Relaxed structures: Ag3NbSe3Te

In Ag3NbSe3Te, a fraction x of the Nb atoms was replaced by Sb. Every composition used one cell of 16 atoms with 2 of these sites, and the atoms and the lattice relaxed.

Ag6NbSbSe6Te2 (R3m), relaxed in PBEsol (VASP):
{"group": "R3m", "cell": {"a": 9.081, "c": 21.022}, "sites": [["Ag", "9b", 0.012, 0.506, 0.1627], ["Ag", "9b", 0.1758, 0.3515, 0.0021], ["Nb", "3a", 0, 0, 0.4172], ["Sb", "3a", 0, 0, 0.9146], ["Se", "9b", 0.1845, 0.369, 0.6241], ["Se", "9b", 0.1848, 0.3696, 0.1236], ["Te", "3a", 0, 0, 0.2866], ["Te", "3a", 0, 0, 0.7849]]}

Ag6NbSbSe6Te2 (R3m), relaxed in r2SCAN (VASP):
{"group": "R3m", "cell": {"a": 9.294, "c": 21.383}, "sites": [["Ag", "9b", 0.0138, 0.5069, 0.1627], ["Ag", "9b", 0.177, 0.354, 0.0017], ["Nb", "3a", 0, 0, 0.4169], ["Sb", "3a", 0, 0, 0.9159], ["Se", "9b", 0.188, 0.3759, 0.6235], ["Se", "9b", 0.1882, 0.3764, 0.1226], ["Te", "3a", 0, 0, 0.2879], ["Te", "3a", 0, 0, 0.7887]]}

Ag3SbSe3Te (R3m), relaxed in HSE06 (VASP):
{"group": "R3m", "cell": {"a": 9.662, "c": 11.296}, "sites": [["Ag", "9b", 0.001, 0.5005, 0.3314], ["Sb", "3a", 0, 0, 0.8317], ["Se", "9b", 0.0543, 0.5271, 0.5743], ["Te", "3a", 0, 0, 0.5922]]}

Ag3SbSe3Te (R3m), relaxed in PBEsol (VASP):
{"group": "R3m", "cell": {"a": 9.278, "c": 10.773}, "sites": [["Ag", "9b", 0.0058, 0.5029, 0.3321], ["Sb", "3a", 0, 0, 0.8287], ["Se", "9b", 0.0411, 0.5205, 0.581], ["Te", "3a", 0, 0, 0.5727]]}

Ag3SbSe3Te (R3m), relaxed in r2SCAN (VASP):
{"group": "R3m", "cell": {"a": 9.566, "c": 10.985}, "sites": [["Ag", "9b", 0.0049, 0.5025, 0.3302], ["Sb", "3a", 0, 0, 0.832], ["Se", "9b", 0.0497, 0.5248, 0.5786], ["Te", "3a", 0, 0, 0.5823]]}
